Crystal record: NiVNb2O8 (Cm)

The starting structure is that of SbVO4 (Cm), with the V on one of its sites replaced by Ni, and Sb replaced by Nb.

Method
VASP relaxed the atoms and the lattice in PBE+U, with PBE PAW potentials (O, V_pv, Ni_pv, Nb_pv), a 520 eV cutoff, Gaussian smearing of 0.05 eV, U = 3.25 eV on V d, U = 6.2 eV on Ni d and 5×5×5 k-points along the computed cell's own vectors. r2SCAN was run once at that geometry, with no U, from the same starting spins. The spins are collinear and spin–orbit coupling is left out, so no moment has an orbital part. An atom's moment is the part within a sphere round it, so the atoms' moments needn't add up to the cell's. In a test, such moments on V to Ni lay typically 0.2 to 0.4 μB from measured ordered moments. In a test, a search of spin orders like the one below ended with antiparallel spins for three in four known antiferromagnets, and with parallel ones for seven in eight ferromagnets.

Computing times, on virtual CPUs of a shared server
Method | k-points | Work | Runs | Total CPU time
PBE+U (VASP) | 5×5×5 | 1 cell of 12 atoms, relaxed | 17 | 13 h
r2SCAN (VASP) | 5×5×5 | 1 cell of 12 atoms, fixed geometry | 1 | 31 min
A total includes any relaxation, mostly from another method's geometry, and further runs for band edges, spin states, other properties or references, whose cells and meshes can differ.

The PBE+U formation energy is against the pure elements, each relaxed by the same method but with no U on V or Ni. It includes the fitted corrections of Wang et al. (2021) that the Materials Project uses: −0.687 eV for each O, −1.700 eV for each V and −2.541 eV for each Ni. In a test on known compounds, such values lay typically 0.05 eV per atom from measured enthalpies, and over 0.18 in one case of ten. It doesn't show whether the crystal is stable against other compounds.

Structure
The crystal is monoclinic (Cm). Its 12-atom cell in JSON:
{"lattice_angstrom": [[4.5691, -3.3462, 0.1227], [4.5691, 3.3462, 0.1227], [-4.229, 0.0, 4.4207]], "species": ["O", "O", "O", "O", "O", "O", "O", "O", "V", "Ni", "Nb", "Nb"], "fractional": [[0.2818, 0.2818, 0.2916], [0.7991, 0.1881, 0.2444], [0.1881, 0.7991, 0.2444], [0.7, 0.7, 0.7113], [0.6943, 0.6943, 0.1864], [0.1863, 0.7978, 0.7451], [0.7978, 0.1863, 0.7451], [0.2974, 0.2974, 0.7914], [0.0184, 0.0184, 0.0199], [0.495, 0.495, 0.2449], [0.0175, 0.0175, 0.5017], [0.5243, 0.5243, 0.7738]]}

Spin moments in μB, in the same order of atoms:
PBE+U: 0.08 0.02 0.02 0.03 0.03 0.00 0.00 0.02 −1.00 1.78 0.02 0.00
r2SCAN: 0.10 0.04 0.04 0.04 0.04 0.00 0.00 0.04 −0.96 1.66 0.01 0.00

Results
Net spin moment of the 12-atom cell: PBE+U gives 1.00 μB, r2SCAN gives 1.00 μB
Formation energy: PBE+U gives −2.584 eV/atom
Volume: PBE+U gives 11.55 Å³ per atom

In PBE+U the state given has antiparallel spins that don't cancel, and a gap at the computed k-points. Its spins started with sizes of 3 μB on V and 3 μB on Ni. The crystal was first relaxed from a start with parallel spins, and two other patterns of signs were then tried at that geometry. The lower lay 8 meV per atom of Ni or V below the first state, so it was relaxed in its turn and is the one given. The first had parallel spins, with a net moment of 3.00 μB for this cell. So small a difference leaves the true order open. The relaxation kept the symmetry of the atoms and their starting spins. Any distortions of under 0.02 Å were then averaged out.